Relaxed structures: Si3CGe2

Biaxial strain was applied to Si3CGe2 in the (10-10) plane. Positive strain is tensile. Indices refer to the conventional cell of the ordered crystal (P3m1). The atoms and the rest of the lattice relaxed, so that the only stress is the imposed one.

Si3CGe2 (P3m1), relaxed in PBEsol (VASP):
{"group": "P3m1", "cell": {"a": 3.634, "c": 9.08}, "sites": [["C", "1a", 0, 0, 0.7544], ["Ge", "1b", "1/3", "2/3", 0.4345], ["Ge", "1c", "2/3", "1/3", 0.0702], ["Si", "1a", 0, 0, 0.9639], ["Si", "1b", "1/3", "2/3", 0.6965], ["Si", "1c", "2/3", "1/3", 0.3305]]}

Si3CGe2 (P3m1), -0.5% biaxial strain in the (10-10) plane, relaxed in PBEsol (VASP):
{"group": "Cm", "cell": {"a": 6.318, "b": 3.616, "c": 9.034, "beta": 90.1}, "sites": [["C", "2a", 0.4998, 0.5, 0.246], ["Ge", "2a", 0.1672, 0.5, 0.9299], ["Ge", "2a", 0.3337, 0, 0.5655], ["Si", "2a", 0.1661, 0.5, 0.6693], ["Si", "2a", 0.3338, 0, 0.3034], ["Si", "2a", 0.4994, 0.5, 0.0359]]}

Si3CGe2 (P3m1), -1% biaxial strain in the (10-10) plane, relaxed in PBEsol (VASP):
{"group": "Cm", "cell": {"a": 6.343, "b": 3.598, "c": 8.989, "beta": 90.21}, "sites": [["C", "2a", 0.4996, 0.5, 0.2464], ["Ge", "2a", 0.1677, 0.5, 0.9299], ["Ge", "2a", 0.334, 0, 0.5656], ["Si", "2a", 0.1654, 0.5, 0.6691], ["Si", "2a", 0.3344, 0, 0.3032], ["Si", "2a", 0.4989, 0.5, 0.0358]]}

Si3CGe2 (P3m1), -1.5% biaxial strain in the (10-10) plane, relaxed in PBEsol (VASP):
{"group": "Cm", "cell": {"a": 6.369, "b": 3.58, "c": 8.943, "beta": 90.31}, "sites": [["C", "2a", 0.4994, 0.5, 0.2468], ["Ge", "2a", 0.1686, 0.5, 0.93], ["Ge", "2a", 0.3341, 0, 0.5656], ["Si", "2a", 0.1643, 0.5, 0.6688], ["Si", "2a", 0.3351, 0, 0.303], ["Si", "2a", 0.4986, 0.5, 0.0357]]}

Si3CGe2 (P3m1), -1.5% biaxial strain in the (10-10) plane, other dimensions held, relaxed in PBEsol (VASP):
{"group": "Cm", "cell": {"a": 6.295, "b": 3.58, "c": 8.943, "beta": 90.0}, "sites": [["C", "2a", 0.4997, 0.5, 0.2471], ["Ge", "2a", 0.1683, 0.5, 0.9296], ["Ge", "2a", 0.3336, 0, 0.565], ["Si", "2a", 0.1649, 0.5, 0.6692], ["Si", "2a", 0.334, 0, 0.303], ["Si", "2a", 0.4994, 0.5, 0.0361]]}
